SrPdO3 (C2/m)

SrPdO3 was built from BaPdO3 (C2/m) by replacing Ba by Sr.

How was it computed?
We optimised the atoms and lattice with plane-wave r2SCAN in our DFT code, keeping the symmetry. We then ran the hybrid HSE06 (VASP) on the result. For comparison we relaxed it with PBEsol (our DFT code).

Computing times, on virtual CPUs of a shared AMD EPYC server
Method | k-points | One run
r2SCAN (our DFT code) | 5×5×5 | 44 s on 1 CPU
PBEsol (our DFT code) | 5×5×5 | 25 s on 1 CPU
r2SCAN+D3(BJ)-ATM (our DFT code) | 5×5×5 | 29 s on 1 CPU
LMBJ (VASP) | 5×5×5 | not given
PBEsol0 (our DFT code) | 3×3×3 | 44 s on 1 CPU
HSE06 (VASP) | 3×3×3 | not given
One run is the wall time to compute the 10-atom cell from scratch, at fixed geometry with those k-points, plus any analysis of its bands, orbitals and charges, which differs between methods.

Where are the atoms?
data_SrPdO3
_symmetry_space_group_name_H-M 'C2/m'
_symmetry_Int_Tables_number 12
_cell_length_a 9.674
_cell_length_b 5.434
_cell_length_c 5.335
_cell_angle_alpha 90
_cell_angle_beta 104.44
_cell_angle_gamma 90
loop_
_atom_site_label
_atom_site_fract_x
_atom_site_fract_y
_atom_site_fract_z
O1 0.1609 0 0.8248
O2 0.0811 0.2387 0.2908
Pd1 0 0 0
Pd2 0 0 0.5
Sr1 0.3279 0 0.2757

Pd has 6 O at 2.00 to 2.02 Å.

What does the calculation predict?
Property | r2SCAN | HSE06 | PBEsol
Band gap (eV) | 1.72 | 3.11 | 1.35
Formation energy (eV/atom) | −1.614 | n/a | −1.523
Volume per atom (Å³) | 13.58 | n/a | 13.34
Mean static permittivity | 16.3 | n/a | 17.2
Bulk modulus (GPa) | n/a | n/a | 88
Harmonic-mean hole mass (m_e) | 2.27 | n/a | 2.17

In r2SCAN the gap is indirect; the valence edge is mainly O p and Pd d; the conduction edge is mainly O p and Pd d. LMBJ in the program VASP disagrees on the harmonic-mean hole mass, giving 2.95 m_e.

What is known of its stability?
At 0 K, r2SCAN finds no imaginary vibration at the zone centre.